Computed properties of Sc3AuGa2AlGe2 (Amm2)

This crystal was built from Sc3IrGa2AlGe2 (Amm2) by replacing Ir by Au.

How was it computed?
r2SCAN: meta-GGA DFT (our DFT code), gave the structure
HSE06: hybrid DFT (our DFT code), relaxed for itself

Computing times, on virtual CPUs of a shared AMD EPYC server
Method | k-points | One run
r2SCAN (our DFT code) | 8×6×6 | 1.9 min on 1 CPU
r2SCAN+SOC (our DFT code) | 8×6×6 | 2.9 min on 2 CPUs
HSE06 (our DFT code) | 8×6×6 | 3.7 min on 8 CPUs
One run is the wall time to compute the 9-atom cell from scratch, at fixed geometry with those k-points, plus any analysis of its bands, orbitals and charges, which differs between methods.

The resistivity is only the part that phonons cause in a perfect, ordered crystal, by the Boltzmann equation with harmonic phonons and no thermal expansion. In tests, half of 74 compounds measured 1.1 to 2 times r2SCAN's value, or 1.2 to 2.1 times PBEsol's, in part from their defects. A quarter measured more, carbides often several times as much, and a few about a third less than was computed. Spin-orbit coupling is left out, and can matter with Au: in tests with Ta, W, Re, Ir and Pt, leaving it out put the resistivity 4 to 36% low. With a mean free path under about 3 nm a real metal's resistivity begins to saturate. That is left out, and may be why PBEsol puts titanium's and vanadium's about 25% high. Vanadium's is 60% high in r2SCAN, which makes its coupling too strong. The mean over directions is the inverse of the mean conductivity, and is near a polycrystal's value. HSE06 tends to make a metal's bands too wide and its moments too large, so a GGA is often nearer to measurement.

Where are the atoms?
data_Sc3AuGa2AlGe2
_symmetry_space_group_name_H-M 'Amm2'
_symmetry_Int_Tables_number 38
_cell_length_a 4.08
_cell_length_b 12.089
_cell_length_c 6.546
_cell_angle_alpha 90
_cell_angle_beta 90
_cell_angle_gamma 90
loop_
_atom_site_label
_atom_site_fract_x
_atom_site_fract_y
_atom_site_fract_z
Al1 0.5 0 0.3476
Sc1 0 0 0.0083
Sc2 0 0.2093 0.3863
Ga1 0.5 0.3691 0.1997
Ge1 0.5 0.1599 0.0882
Au1 0 0 0.581

What does the calculation predict?
Property | r2SCAN | HSE06
Formation energy (eV/atom) | −0.694 | −0.691
Volume per atom (Å³) | 17.94 | 18.00
Resistivity from phonons at 300 K (mean over directions), in μΩ cm | 90.4 | n/a

It has no band gap in r2SCAN, and the states at the Fermi level are mainly Sc d. It has none in HSE06 either. MS-B86bl in the program VASP has no result, as its relaxation didn't settle in 14 steps. MS-PBEl in the program VASP has no result, as its relaxation didn't settle in 14 steps.

What is known of its stability?
At 0 K, r2SCAN finds no imaginary vibration in a supercell of 108 atoms, though the machine-learned potential PET-OMAD-S finds it unstable, with imaginary vibration in a supercell of 72 atoms (down to 59i cm⁻¹).